Cd2HfZrO6 (Fm-3m)

This crystal was modelled from Sr2HfSnO6 (Fm-3m) by replacing Sn by Zr, then replacing Sr by Cd.

How was it computed?
Structure relaxed by r2SCAN in our DFT code. Relaxed separately: the machine-learned potential SevenNet-l3i5 and PBE (our DFT code).

Computing times, on virtual CPUs of a shared Intel Xeon (Granite Rapids) server
Method | k-points | One run
r2SCAN (our DFT code) | 6×6×6 | 13 s on 1 CPU
r2SCAN (VASP) | 6×6×6 | not given
PBE (our DFT code) | 6×6×6 | 10 s on 1 CPU
r2SCAN (our DFT code, second run) | 6×6×6 | 16 s on 1 CPU
SevenNet-l3i5 | n/a | under 1 s on 1 CPU
One run is the wall time to compute the 10-atom cell from scratch, at fixed geometry with those k-points, plus any analysis of its bands, orbitals and charges, which differs between methods.

A machine-learned potential finds that this structure, once disturbed, distorts and gains at least 284 meV per atom. The density of states is a broadened average over interpolated bands, and can be 20% or more from the value at the Fermi level itself. The orbitals' densities at the program's own Fermi level add up to more than the r2SCAN density of states. Two such values in three are over 10% too low, and some by half.

Where are the atoms?
{"space_group": "Fm-3m (No. 225)", "abc_angstrom": [8.171, 8.171, 8.171], "angles": [90, 90, 90], "sites": [["O", "24e", 0, 0, 0.2491], ["Cd", "8c", 0.25, 0.25, 0.25], ["Zr", "4b", 0, 0, 0.5], ["Hf", "4a", 0, 0, 0]]}

What does the calculation predict?
Property | Method and value
Formation energy (eV/atom) | r2SCAN gives −2.408, SevenNet-l3i5 gives −2.175, PBE gives −2.151
Volume per atom (Å³) | r2SCAN gives 13.64, SevenNet-l3i5 gives 14.09, PBE gives 14.01
Density of states at E_F (states/eV per atom) | r2SCAN gives 0.02, PBE gives 0.07
Highest phonon at Γ (cm⁻¹) | SevenNet-l3i5 gives 898, PBE gives 870

It has no band gap in r2SCAN, and the states at the Fermi level are mainly O p.

What is known of its stability?
At 0 K, PBE finds it unstable, with imaginary vibration at the zone centre (down to 298i cm⁻¹).